Fe2S3 (R-3)

This crystal was derived from V2S3 (R-3) by replacing V by Fe.

We optimised the atoms and lattice with plane-wave PBEsol in GPAW, keeping the symmetry. We then ran the hybrid HSE06 (VASP) and r2SCAN (VASP) on the result. For comparison we relaxed it with the machine-learned potential PET-OMat-S.

Computing times, on virtual CPUs of a shared Intel Xeon server
Method | k-points | One run
PBEsol (GPAW) | 7×7×7 | 3.4 min on 8 CPUs
r2SCAN (VASP) | 7×7×7 | not given
HSE06 (VASP) | 6×6×6 | not given
PET-OMat-S | n/a | under 1 s on 1 CPU
PBEsol+DMFT (w2dynamics) | 8×8×8 | not given
One run is the wall time to compute the 10-atom cell from scratch, at fixed geometry with those k-points, plus any analysis of its bands, orbitals and charges, which differs between methods. HSE06 (VASP) takes its exact exchange from every second k-point along each axis. DMFT's k-points and times are for primitive cells, which can have fewer atoms, and one run covers its bands and all the iterations of its loop.

The formation energy's elemental references include the S8 molecule. HSE06 tends to make a metal's bands too wide and its moments too large, so a GGA is often nearer to measurement. The density of states is a broadened average over interpolated bands, and can be 20% or more from the value at the Fermi level itself. The spins were started parallel, and another order may lie lower.

data_Fe2S3
_symmetry_space_group_name_H-M 'R-3'
_symmetry_Int_Tables_number 148
_cell_length_a 5.688
_cell_length_b 5.688
_cell_length_c 14.808
_cell_angle_alpha 90
_cell_angle_beta 90
_cell_angle_gamma 120
loop_
_atom_site_label
_atom_site_fract_x
_atom_site_fract_y
_atom_site_fract_z
S1 0.0048 0.3301 0.0851
Fe1 0 0 0
Fe2 0 0 0.5
Fe3 0 0 0.1801

Property | Method and value
Formation energy (eV/atom) | PBEsol gives −0.511, PET-OMat-S gives −0.371
Spin moment per atom (μB) | PBEsol gives 0.36, HSE06 gives 0.40, r2SCAN gives 0.41
Volume per atom (Å³) | PBEsol gives 13.83, PET-OMat-S gives 14.38
Bulk modulus (GPa) | PET-OMat-S gives 65
Density of states at E_F (states/eV per atom) | PBEsol gives 0.96, HSE06 gives 0.03, r2SCAN gives 0.43

It has no band gap in PBEsol, and the states at the Fermi level are mainly Fe d. It has none in HSE06 either. Dynamical mean-field theory (PBEsol+DMFT in w2dynamics; U = 6.6 eV and J = 0.82 eV on Fe d; a static U of 3 eV on S p) describes the paramagnet at 600 K. Such results depend on U and J, and some true Mott insulators stay metals. The paramagnet is a Fermi liquid. It has a mass enhancement of 1.8 and no large unscreened d moment.

At 0 K, PET-OMat-S finds it unstable, with imaginary vibration in a supercell of 80 atoms (down to 53i cm⁻¹).